Relaxed structures: Sn2SiGe2

Hydrostatic pressure was applied to Sn2SiGe2. The atoms and the lattice relaxed at each pressure.

Sn2SiGe2 (R3m), relaxed in HSE06:
{"group": "R3m", "cell": {"a": 4.231, "c": 52.153}, "sites": [["Ge", "3a", 0, 0, 0.1071], ["Ge", "3a", 0, 0, 0.5], ["Ge", "3a", 0, 0, 0.5476], ["Ge", "3a", 0, 0, 0.8953], ["Si", "3a", 0, 0, 0.1532], ["Si", "3a", 0, 0, 0.2964], ["Sn", "3a", 0, 0, 0.3459], ["Sn", "3a", 0, 0, 0.7021], ["Sn", "3a", 0, 0, 0.7559], ["Sn", "3a", 0, 0, 0.9463]]}

Sn2SiGe2 (R3m), relaxed in HISS:
{"group": "R3m", "cell": {"a": 4.204, "c": 51.799}, "sites": [["Ge", "3a", 0, 0, 0.107], ["Ge", "3a", 0, 0, 0.5001], ["Ge", "3a", 0, 0, 0.5476], ["Ge", "3a", 0, 0, 0.8954], ["Si", "3a", 0, 0, 0.1532], ["Si", "3a", 0, 0, 0.2965], ["Sn", "3a", 0, 0, 0.346], ["Sn", "3a", 0, 0, 0.7021], ["Sn", "3a", 0, 0, 0.7559], ["Sn", "3a", 0, 0, 0.9463]]}

Sn2SiGe2 (R3m), at 2 GPa, relaxed in r2SCAN:
{"group": "R3m", "cell": {"a": 4.184, "c": 51.713}, "sites": [["Ge", "3a", 0, 0, 0.105], ["Ge", "3a", 0, 0, 0.4525], ["Ge", "3a", 0, 0, 0.4999], ["Ge", "3a", 0, 0, 0.8925], ["Si", "3a", 0, 0, 0.7038], ["Si", "3a", 0, 0, 0.8465], ["Sn", "3a", 0, 0, 0.0541], ["Sn", "3a", 0, 0, 0.2438], ["Sn", "3a", 0, 0, 0.2976], ["Sn", "3a", 0, 0, 0.6543]]}

Sn2SiGe2 (R3m), at 2 GPa, relaxed in PBEsol:
{"group": "R3m", "cell": {"a": 4.163, "c": 51.707}, "sites": [["Ge", "3a", 0, 0, 0.1079], ["Ge", "3a", 0, 0, 0.5], ["Ge", "3a", 0, 0, 0.5474], ["Ge", "3a", 0, 0, 0.8947], ["Si", "3a", 0, 0, 0.1539], ["Si", "3a", 0, 0, 0.2959], ["Sn", "3a", 0, 0, 0.3452], ["Sn", "3a", 0, 0, 0.7029], ["Sn", "3a", 0, 0, 0.7565], ["Sn", "3a", 0, 0, 0.9455]]}

Sn2SiGe2 (R3m), at 2 GPa, relaxed in HSE06:
{"group": "R3m", "cell": {"a": 4.185, "c": 51.665}, "sites": [["Ge", "3a", 0, 0, 0.1072], ["Ge", "3a", 0, 0, 0.5], ["Ge", "3a", 0, 0, 0.5476], ["Ge", "3a", 0, 0, 0.8952], ["Si", "3a", 0, 0, 0.1534], ["Si", "3a", 0, 0, 0.2963], ["Sn", "3a", 0, 0, 0.3458], ["Sn", "3a", 0, 0, 0.7023], ["Sn", "3a", 0, 0, 0.756], ["Sn", "3a", 0, 0, 0.9462]]}

Sn2SiGe2 (R3m), at 2 GPa, relaxed in HISS:
{"group": "R3m", "cell": {"a": 4.162, "c": 51.352}, "sites": [["Ge", "3a", 0, 0, 0.1047], ["Ge", "3a", 0, 0, 0.4524], ["Ge", "3a", 0, 0, 0.4999], ["Ge", "3a", 0, 0, 0.8929], ["Si", "3a", 0, 0, 0.7036], ["Si", "3a", 0, 0, 0.8467], ["Sn", "3a", 0, 0, 0.0538], ["Sn", "3a", 0, 0, 0.2441], ["Sn", "3a", 0, 0, 0.2978], ["Sn", "3a", 0, 0, 0.6541]]}

Sn2SiGe2 (R3m), at 4 GPa, relaxed in r2SCAN:
{"group": "R3m", "cell": {"a": 4.143, "c": 51.26}, "sites": [["Ge", "3a", 0, 0, 0.1077], ["Ge", "3a", 0, 0, 0.5001], ["Ge", "3a", 0, 0, 0.5475], ["Ge", "3a", 0, 0, 0.8948], ["Si", "3a", 0, 0, 0.1537], ["Si", "3a", 0, 0, 0.2961], ["Sn", "3a", 0, 0, 0.3455], ["Sn", "3a", 0, 0, 0.7026], ["Sn", "3a", 0, 0, 0.7563], ["Sn", "3a", 0, 0, 0.9457]]}

Sn2SiGe2 (R3m), at 4 GPa, relaxed in PBEsol:
{"group": "R3m", "cell": {"a": 4.121, "c": 51.205}, "sites": [["Ge", "3a", 0, 0, 0.1081], ["Ge", "3a", 0, 0, 0.4999], ["Ge", "3a", 0, 0, 0.5474], ["Ge", "3a", 0, 0, 0.8945], ["Si", "3a", 0, 0, 0.1542], ["Si", "3a", 0, 0, 0.2958], ["Sn", "3a", 0, 0, 0.3451], ["Sn", "3a", 0, 0, 0.7031], ["Sn", "3a", 0, 0, 0.7566], ["Sn", "3a", 0, 0, 0.9453]]}

Sn2SiGe2 (R3m), at 4 GPa, relaxed in HSE06:
{"group": "R3m", "cell": {"a": 4.145, "c": 51.242}, "sites": [["Ge", "3a", 0, 0, 0.1049], ["Ge", "3a", 0, 0, 0.4524], ["Ge", "3a", 0, 0, 0.5], ["Ge", "3a", 0, 0, 0.8926], ["Si", "3a", 0, 0, 0.7038], ["Si", "3a", 0, 0, 0.8465], ["Sn", "3a", 0, 0, 0.054], ["Sn", "3a", 0, 0, 0.244], ["Sn", "3a", 0, 0, 0.2976], ["Sn", "3a", 0, 0, 0.6543]]}

Sn2SiGe2 (R3m), at 4 GPa, relaxed in HISS:
{"group": "R3m", "cell": {"a": 4.125, "c": 50.968}, "sites": [["Ge", "3a", 0, 0, 0.1072], ["Ge", "3a", 0, 0, 0.5001], ["Ge", "3a", 0, 0, 0.5476], ["Ge", "3a", 0, 0, 0.8952], ["Si", "3a", 0, 0, 0.1534], ["Si", "3a", 0, 0, 0.2963], ["Sn", "3a", 0, 0, 0.3458], ["Sn", "3a", 0, 0, 0.7023], ["Sn", "3a", 0, 0, 0.7559], ["Sn", "3a", 0, 0, 0.9461]]}

Sn2SiGe2 (R3m), at 6 GPa, relaxed in r2SCAN:
{"group": "R3m", "cell": {"a": 4.105, "c": 50.892}, "sites": [["Ge", "3a", 0, 0, 0.1079], ["Ge", "3a", 0, 0, 0.5], ["Ge", "3a", 0, 0, 0.5475], ["Ge", "3a", 0, 0, 0.8946], ["Si", "3a", 0, 0, 0.154], ["Si", "3a", 0, 0, 0.2959], ["Sn", "3a", 0, 0, 0.3453], ["Sn", "3a", 0, 0, 0.7028], ["Sn", "3a", 0, 0, 0.7564], ["Sn", "3a", 0, 0, 0.9455]]}

Sn2SiGe2 (R3m), at 6 GPa, relaxed in PBEsol:
{"group": "R3m", "cell": {"a": 4.084, "c": 50.789}, "sites": [["Ge", "3a", 0, 0, 0.1084], ["Ge", "3a", 0, 0, 0.4999], ["Ge", "3a", 0, 0, 0.5474], ["Ge", "3a", 0, 0, 0.8943], ["Si", "3a", 0, 0, 0.1545], ["Si", "3a", 0, 0, 0.2957], ["Sn", "3a", 0, 0, 0.3449], ["Sn", "3a", 0, 0, 0.7033], ["Sn", "3a", 0, 0, 0.7568], ["Sn", "3a", 0, 0, 0.945]]}

Sn2SiGe2 (R3m), at 6 GPa, relaxed in HSE06:
{"group": "R3m", "cell": {"a": 4.108, "c": 50.873}, "sites": [["Ge", "3a", 0, 0, 0.105], ["Ge", "3a", 0, 0, 0.4524], ["Ge", "3a", 0, 0, 0.5], ["Ge", "3a", 0, 0, 0.8925], ["Si", "3a", 0, 0, 0.7039], ["Si", "3a", 0, 0, 0.8463], ["Sn", "3a", 0, 0, 0.0541], ["Sn", "3a", 0, 0, 0.2439], ["Sn", "3a", 0, 0, 0.2974], ["Sn", "3a", 0, 0, 0.6545]]}

Sn2SiGe2 (R3m), at 6 GPa, relaxed in HISS:
{"group": "R3m", "cell": {"a": 4.09, "c": 50.639}, "sites": [["Ge", "3a", 0, 0, 0.1074], ["Ge", "3a", 0, 0, 0.5001], ["Ge", "3a", 0, 0, 0.5476], ["Ge", "3a", 0, 0, 0.8951], ["Si", "3a", 0, 0, 0.1535], ["Si", "3a", 0, 0, 0.2962], ["Sn", "3a", 0, 0, 0.3457], ["Sn", "3a", 0, 0, 0.7025], ["Sn", "3a", 0, 0, 0.756], ["Sn", "3a", 0, 0, 0.9459]]}

Sn2SiGe2 (R3m), at 8 GPa, relaxed in r2SCAN:
{"group": "R3m", "cell": {"a": 4.069, "c": 50.595}, "sites": [["Ge", "3a", 0, 0, 0.1081], ["Ge", "3a", 0, 0, 0.5], ["Ge", "3a", 0, 0, 0.5474], ["Ge", "3a", 0, 0, 0.8945], ["Si", "3a", 0, 0, 0.1542], ["Si", "3a", 0, 0, 0.2958], ["Sn", "3a", 0, 0, 0.3451], ["Sn", "3a", 0, 0, 0.7031], ["Sn", "3a", 0, 0, 0.7565], ["Sn", "3a", 0, 0, 0.9452]]}

Sn2SiGe2 (R3m), at 8 GPa, relaxed in PBEsol:
{"group": "R3m", "cell": {"a": 4.05, "c": 50.437}, "sites": [["Ge", "3a", 0, 0, 0.1085], ["Ge", "3a", 0, 0, 0.4999], ["Ge", "3a", 0, 0, 0.5473], ["Ge", "3a", 0, 0, 0.8941], ["Si", "3a", 0, 0, 0.1546], ["Si", "3a", 0, 0, 0.2956], ["Sn", "3a", 0, 0, 0.3448], ["Sn", "3a", 0, 0, 0.7034], ["Sn", "3a", 0, 0, 0.7568], ["Sn", "3a", 0, 0, 0.9449]]}

Sn2SiGe2 (R3m), at 8 GPa, relaxed in HSE06:
{"group": "R3m", "cell": {"a": 4.074, "c": 50.573}, "sites": [["Ge", "3a", 0, 0, 0.1077], ["Ge", "3a", 0, 0, 0.5], ["Ge", "3a", 0, 0, 0.5475], ["Ge", "3a", 0, 0, 0.8949], ["Si", "3a", 0, 0, 0.1538], ["Si", "3a", 0, 0, 0.2961], ["Sn", "3a", 0, 0, 0.3454], ["Sn", "3a", 0, 0, 0.7027], ["Sn", "3a", 0, 0, 0.7561], ["Sn", "3a", 0, 0, 0.9457]]}

Sn2SiGe2 (R3m), at 8 GPa, relaxed in HISS:
{"group": "R3m", "cell": {"a": 4.06, "c": 50.312}, "sites": [["Ge", "3a", 0, 0, 0.105], ["Ge", "3a", 0, 0, 0.4524], ["Ge", "3a", 0, 0, 0.4999], ["Ge", "3a", 0, 0, 0.8925], ["Si", "3a", 0, 0, 0.7039], ["Si", "3a", 0, 0, 0.8463], ["Sn", "3a", 0, 0, 0.0542], ["Sn", "3a", 0, 0, 0.2439], ["Sn", "3a", 0, 0, 0.2974], ["Sn", "3a", 0, 0, 0.6545]]}
